Relaxed structures: FeAs

In FeAs, every As atom was replaced by P, Sb or Bi. Each began in the structure of FeAs, and the atoms and the lattice relaxed within its symmetry.

FeAs (Pnma), spin-polarized, relaxed in PBEsol (VASP):
{"group": "Pnma", "cell": {"a": 5.382, "b": 3.219, "c": 5.96}, "sites": [["As", "4c", 0.1993, 0.75, 0.5726], ["Fe", "4c", 0.0017, 0.75, 0.2009]]}

FeSb (P63/mmc), relaxed in PBEsol (VASP) (doubtful):
{"group": "P6_3/mmc", "cell": {"a": 3.912, "c": 4.96}, "sites": [["Fe", "2a", 0, 0, 0], ["Sb", "2d", "1/3", "2/3", 0.75]]}

FeBi (Cmcm), spin-polarized, not the ground state, relaxed in PBEsol (VASP):
{"group": "Cmcm", "cell": {"a": 3.847, "b": 7.428, "c": 5.407}, "sites": [["Bi", "4c", 0, 0.1827, 0.75], ["Fe", "4b", 0, 0.5, 0]]}

FeP (Pnma), held on the lattice of FeAs, spin-polarized, relaxed in PBEsol (VASP):
{"group": "Pnma", "cell": {"a": 5.382, "b": 3.219, "c": 5.96}, "sites": [["Fe", "4c", 0.0069, 0.25, 0.295], ["P", "4c", 0.1986, 0.75, 0.0708]]}
